Computed properties of Hf2ZrCrN4 (Pmm2)

Hf2ZrCrN4 was modelled from Hf2ZrTiN4 (Pmm2; itself made from HfN by substitution) by replacing Ti by Cr.

How was it computed?
PBE: plane-wave DFT (VASP), gave the structure
HSE06: hybrid DFT (VASP), at the PBE geometry
MACE-MPA-0: machine-learned potential, relaxed for itself
r2SCAN: meta-GGA DFT (VASP), at the PBE geometry

Computing times, on virtual CPUs of a shared server
Method | k-points | One run
PBE (VASP) | 11×8×6 | 4.6 min on 6 CPUs
r2SCAN (VASP) | 11×8×6 | 16 min on 6 CPUs
HSE06 (VASP) | 6×5×3 | 53 min on 16 CPUs
MACE-MPA-0 | n/a | under 1 s on 1 CPU
One run is the wall time to compute the 8-atom cell from scratch, at fixed geometry with those k-points, plus any analysis of its bands, orbitals and charges, which differs between methods.

The density of states is a broadened average over interpolated bands, and can be 20% or more from the value at the Fermi level itself. The spins were started parallel, and another order may lie lower.

Where are the atoms?
The crystal is orthorhombic (Pmm2). Its primitive cell in POSCAR format:
Hf2ZrCrN4
1.0
3.1725 0 0
0 4.5098 0
0 0 6.2947
N Cr Zr Hf
4 1 1 2
Direct
0 0.5 0.9942
0.5 0 0.743
0 0.5 0.5057
0.5 0 0.258
0 0 0.498
0.5 0.5 0.2564
0 0 0.0018
0.5 0.5 0.743

What does the calculation predict?
Formation energy (eV/atom): PBE gives −1.401, MACE-MPA-0 gives −1.436
Spin moment per atom (μB): PBE gives 0.31, HSE06 gives 0.39, r2SCAN gives 0.37
Volume per atom (Å³): PBE gives 11.26, MACE-MPA-0 gives 11.15
Bulk modulus (GPa): MACE-MPA-0 gives 237
Density of states at E_F (states/eV per atom): PBE gives 0.40, r2SCAN gives 0.35

It has no band gap in PBE, and the states at the Fermi level are mainly Cr d and Hf d.

What is known of its stability?
At 0 K, MACE-MPA-0 finds no imaginary vibration in a supercell of 32 atoms.